Orthorhombic SrMg5In2 from first principles

The starting structure is a calculated one from the Alexandria database (agm003476769).

Method
Our DFT code relaxed the cell in r2SCAN, with our DFT code's soft PAW datasets, plane waves to 500 eV, Gaussian smearing of 0.1 eV. A copy was also relaxed with PBEsol (our DFT code), the machine-learned potential PET-OMat-S and r2SCAN+D3(BJ) (our DFT code).

Computing times, on virtual CPUs of a shared AMD EPYC server
Method | k-points | One run
r2SCAN (our DFT code) | 9×9×9 | 2.3 min on 1 CPU
r2SCAN (VASP) | 9×9×9 | not given
PBEsol (our DFT code) | 9×9×9 | 1.8 min on 1 CPU
r2SCAN+D3(BJ) (our DFT code) | 9×9×9 | 88 s on 1 CPU
TM (VASP) | 9×9×9 | not given
HSE06 (our DFT code) | 9×9×9 | 74 s on 16 CPUs
HSEsol (our DFT code) | 9×9×9 | 66 s on 16 CPUs
PET-OMat-S | n/a | under 1 s on 1 CPU
One run is the wall time to compute the 8-atom cell from scratch, at fixed geometry with those k-points, plus any analysis of its bands, orbitals and charges, which differs between methods.

The density of states is a broadened average over interpolated bands, and can be 20% or more from the value at the Fermi level itself.

Properties
Property | Method and value
Formation energy (eV/atom) | r2SCAN gives −0.220, PBEsol gives −0.179, PET-OMat-S gives −0.162, r2SCAN+D3(BJ) gives −0.218
Volume per atom (Å³) | r2SCAN gives 26.68, PBEsol gives 25.96, PET-OMat-S gives 26.94, r2SCAN+D3(BJ) gives 26.09
Bulk modulus (GPa) | PET-OMat-S gives 31
Density of states at E_F (states/eV per atom) | r2SCAN gives 0.37, PBEsol gives 0.39, r2SCAN+D3(BJ) gives 0.36
Highest phonon at Γ (cm⁻¹) | PBEsol gives 265, PET-OMat-S gives 253

It has no band gap in r2SCAN, and the states at the Fermi level are mainly In p and Mg p. It has none in HSE06 or HSEsol either.

Stability
At 0 K, PET-OMat-S finds no imaginary vibration in a supercell of 64 atoms.

Structure
data_SrMg5In2
_symmetry_space_group_name_H-M 'Immm'
_symmetry_Int_Tables_number 71
_cell_length_a 4.593
_cell_length_b 8.519
_cell_length_c 10.908
_cell_angle_alpha 90
_cell_angle_beta 90
_cell_angle_gamma 90
loop_
_atom_site_label
_atom_site_fract_x
_atom_site_fract_y
_atom_site_fract_z
Mg1 0 0.5 0
Mg2 0 0.1799 0.3489
Sr1 0 0 0
In1 0.5 0 0.2373